Relaxed structures: SrLa2Ag2Al7

One point defect at a time was put into SrLa2Ag2Al7: Al vacancy (6-fold site); H interstitial. The perfect cell has 36 atoms. Its lattice was held, and the atoms relaxed.

SrLa2Ag2Al7 (C2/m), relaxed in r2SCAN+SOC:
{"group": "C2/m", "cell": {"a": 9.906, "b": 5.719, "c": 9.617, "beta": 110.08}, "sites": [["Ag", "4i", 0.1638, 0.5, 0.9913], ["Al", "2d", 0, 0.5, 0.5], ["Al", "4i", 0.0854, 0.5, 0.2443], ["Al", "8j", 0.1705, 0.244, 0.7558], ["La", "4i", 0.1434, 0, 0.4299], ["Sr", "2a", 0, 0, 0]]}

A neutral Al vacancy (6-fold site) in SrLa2Ag2Al7 (C2/m), 36-atom cell, relaxed in r2SCAN:
{"group": "C2/m", "cell": {"a": 9.905, "b": 17.157, "c": 9.622, "beta": 110.07}, "sites": [["Ag", "4i", 0.1657, 0, 0.9996], ["Ag", "8j", 0.1638, 0.3336, 0.991], ["Al", "4h", 0, 0.333, 0.5], ["Al", "4i", 0.0806, 0, 0.2432], ["Al", "8j", 0.0856, 0.333, 0.2455], ["Al", "8j", 0.1695, 0.4183, 0.7532], ["Al", "8j", 0.17, 0.248, 0.7547], ["Al", "8j", 0.1718, 0.0842, 0.7614], ["La", "4i", 0.1438, 0.5, 0.4262], ["La", "8j", 0.1414, 0.1654, 0.428], ["Sr", "2b", 0, 0.5, 0], ["Sr", "4g", 0, 0.1665, 0]]}

A neutral Al vacancy (6-fold site) in SrLa2Ag2Al7 (C2/m), 36-atom cell, relaxed in PBEsol:
{"group": "C2/m", "cell": {"a": 9.834, "b": 17.033, "c": 9.534, "beta": 110.11}, "sites": [["Ag", "4i", 0.165, 0, 0.9985], ["Ag", "8j", 0.1641, 0.3337, 0.9915], ["Al", "4h", 0, 0.333, 0.5], ["Al", "4i", 0.0811, 0, 0.2453], ["Al", "8j", 0.0857, 0.3332, 0.2451], ["Al", "8j", 0.17, 0.2477, 0.755], ["Al", "8j", 0.17, 0.4185, 0.7537], ["Al", "8j", 0.1703, 0.0838, 0.7585], ["La", "4i", 0.1434, 0.5, 0.4273], ["La", "8j", 0.1423, 0.1659, 0.429], ["Sr", "2b", 0, 0.5, 0], ["Sr", "4g", 0, 0.1665, 0]]}

A neutral Al vacancy (6-fold site) in SrLa2Ag2Al7 (C2/m), 36-atom cell, relaxed in r2SCAN+SOC:
{"group": "C2/m", "cell": {"a": 9.906, "b": 17.157, "c": 9.617, "beta": 110.08}, "sites": [["Ag", "4i", 0.1656, 0, 0.9997], ["Ag", "8j", 0.1637, 0.3335, 0.991], ["Al", "4h", 0, 0.333, 0.5], ["Al", "4i", 0.0805, 0, 0.2433], ["Al", "8j", 0.0856, 0.3329, 0.2455], ["Al", "8j", 0.1695, 0.4184, 0.7533], ["Al", "8j", 0.1703, 0.248, 0.7549], ["Al", "8j", 0.1719, 0.0841, 0.7615], ["La", "4i", 0.1438, 0.5, 0.4263], ["La", "8j", 0.1414, 0.1654, 0.4281], ["Sr", "2b", 0, 0.5, 0], ["Sr", "4g", 0, 0.1665, 0]]}

A neutral H interstitial in SrLa2Ag2Al7 (C2/m), 36-atom cell, relaxed in r2SCAN:
37
Lattice="-2.8594 -1.6509 -9.0373 8.5783 -4.9527 0 0 -9.9054 0" pbc="T T T"
Ag 5.732 -13.187 -8.961
Ag 2.884 -8.253 -8.961
Ag -0.063 -3.338 -8.997
H 1.633 -12.264 -6.995
Al 4.297 -14.065 -6.827
Al -0.021 -11.464 -6.848
Al 5.739 -11.503 -6.827
Al -1.386 -9.053 -6.825
Al 1.406 -9.057 -6.827
Al 4.345 -9.089 -6.827
Al 2.905 -6.58 -6.825
Al 1.499 -4.192 -6.848
Al -1.436 -4.131 -6.822
La 2.851 -11.561 -5.178
La 0.017 -6.584 -5.149
La 5.744 -6.599 -5.149
Al 5.731 -13.19 -4.511
Al 2.88 -8.253 -4.511
Al -0.004 -3.304 -4.504
La 0.015 -9.896 -3.888
La 5.73 -9.899 -3.883
La 2.875 -4.944 -3.888
Al 4.268 -12.358 -2.211
Al 7.195 -12.353 -2.212
Al 2.87 -9.936 -2.211
Al 1.409 -7.398 -2.208
Al 4.338 -7.403 -2.212
Al 7.127 -7.404 -2.209
Al 0.011 -4.984 -2.209
Al 5.735 -4.986 -2.208
Al 1.459 -2.459 -2.23
Ag 5.736 -13.201 -0.078
Ag 2.873 -8.243 -0.078
Ag 0.008 -3.297 -0.077
Sr 0.018 -9.892 -0.004
Sr 5.712 -9.909 -0.003
Sr 2.88 -4.944 -0.004

A neutral H interstitial in SrLa2Ag2Al7 (C2/m), 36-atom cell, relaxed in PBEsol:
37
Lattice="-2.8389 -1.639 -8.9528 8.5166 -4.9169 0 -0.0001 -9.8341 0" pbc="T T T"
Ag 5.691 -13.094 -8.878
Ag 2.861 -8.193 -8.878
Ag -0.058 -3.311 -8.909
H 1.661 -12.153 -6.941
Al 4.261 -13.961 -6.764
Al -0.029 -11.39 -6.782
Al 5.693 -11.421 -6.763
Al -1.375 -8.989 -6.761
Al 1.395 -8.998 -6.764
Al 4.311 -9.027 -6.763
Al 2.883 -6.53 -6.762
Al 1.477 -4.164 -6.782
Al -1.431 -4.104 -6.758
La 2.83 -11.478 -5.116
La 5.7 -6.552 -5.094
La 0.015 -6.539 -5.094
Al 5.689 -13.096 -4.469
Al 2.858 -8.193 -4.469
Al -0.002 -3.279 -4.469
La 0.014 -9.826 -3.856
La 5.689 -9.828 -3.852
La 2.853 -4.909 -3.856
Al 4.237 -12.268 -2.188
Al 7.143 -12.263 -2.191
Al 2.849 -9.865 -2.188
Al 4.306 -7.35 -2.191
Al 7.075 -7.351 -2.189
Al 1.398 -7.345 -2.188
Al 5.693 -4.951 -2.188
Al 0.01 -4.948 -2.189
Al 1.45 -2.441 -2.209
Ag 5.694 -13.108 -0.076
Ag 2.85 -8.183 -0.076
Ag 0.01 -3.272 -0.076
Sr 0.017 -9.822 -0.005
Sr 5.674 -9.836 -0.009
Sr 2.858 -4.909 -0.005

A neutral H interstitial in SrLa2Ag2Al7 (C2/m), 36-atom cell, relaxed in r2SCAN+SOC:
37
Lattice="-2.8595 -1.6509 -9.0319 8.5785 -4.9528 0 0 -9.9056 0" pbc="T T T"
Ag 5.733 -13.187 -8.956
Ag 2.884 -8.253 -8.956
Ag -0.064 -3.339 -8.993
H 1.634 -12.264 -6.992
Al 4.297 -14.066 -6.824
Al -0.022 -11.465 -6.844
Al 5.739 -11.503 -6.824
Al -1.386 -9.052 -6.822
Al 1.405 -9.057 -6.824
Al 4.345 -9.089 -6.824
Al 2.906 -6.58 -6.822
Al 1.498 -4.192 -6.844
Al -1.436 -4.131 -6.819
La 2.851 -11.562 -5.175
La 0.016 -6.584 -5.147
La 5.744 -6.599 -5.147
Al 5.731 -13.19 -4.509
Al 2.881 -8.253 -4.509
Al -0.004 -3.304 -4.502
La 0.014 -9.898 -3.886
La 5.731 -9.898 -3.881
La 2.874 -4.944 -3.886
Al 4.268 -12.358 -2.209
Al 7.195 -12.352 -2.209
Al 2.869 -9.936 -2.209
Al 1.409 -7.4 -2.206
Al 4.338 -7.404 -2.209
Al 7.127 -7.404 -2.205
Al 0.011 -4.984 -2.205
Al 5.734 -4.986 -2.206
Al 1.46 -2.459 -2.229
Ag 5.736 -13.202 -0.078
Ag 2.873 -8.243 -0.078
Ag 0.01 -3.296 -0.077
Sr 0.018 -9.892 -0.004
Sr 5.713 -9.909 -0.002
Sr 2.88 -4.944 -0.004
